Crystal record: Sc3In2BN6 (P3m1)

This crystal was built from Sc3In2GaN6 (P3m1; itself made from ScN by substitution) by replacing Ga by B.

Method
VASP relaxed the cell in PBEsol, with PBE PAW potentials (B, N, Sc_sv, In_d), a 520 eV cutoff, Gaussian smearing of 0.02 eV. A copy was also relaxed with the machine-learned potential PET-OMAD-S.

Computing times, on virtual CPUs of a shared server
Method | k-points | One run
PBEsol (VASP) | 10×10×2 | 2.3 min on 1 CPU
PET-OMAD-S | n/a | under 1 s on 1 CPU
One run is the wall time to compute the 12-atom cell from scratch, at fixed geometry with those k-points, plus any analysis of its bands, orbitals and charges, which differs between methods.

A machine-learned potential finds that this structure, once disturbed, distorts and gains at least 397 meV per atom.

Structure
The crystal is trigonal (P3m1). Its primitive cell in extended XYZ format, in Å:
12
Lattice="3.1261 0 0 -1.563 2.7073 0 0 0 15.1551" pbc="T T T"
N 1.563 0.902 1.449
N 0 0 3.994
N 0 1.805 5.838
N 1.563 0.902 8.678
N 0 0 11.448
N 0 1.805 14.008
Sc 0 0 0.164
Sc 0 1.805 2.765
Sc 1.563 0.902 12.717
B 1.563 0.902 4.919
In 0 0 7.302
In 0 1.805 10.071

Sc has 6 N at 2.18 to 2.23 Å; In has 6 N at 2.27 to 2.32 Å; B has 6 N at 2.03 Å.

Properties
Band gap (eV): PBEsol gives 0.60
Formation energy (eV/atom): PBEsol gives −0.710, PET-OMAD-S gives −0.700
Volume per atom (Å³): PBEsol gives 10.69, PET-OMAD-S gives 10.67
Harmonic-mean electron mass (m_e): PBEsol gives 0.346
Harmonic-mean hole mass (m_e): PBEsol gives 0.46

In PBEsol the gap is indirect; the valence edge is mainly N p; the conduction edge is mainly Sc d.

Stability
At 0 K, PET-OMAD-S finds it unstable, with imaginary vibration at the zone centre (down to 553i cm⁻¹).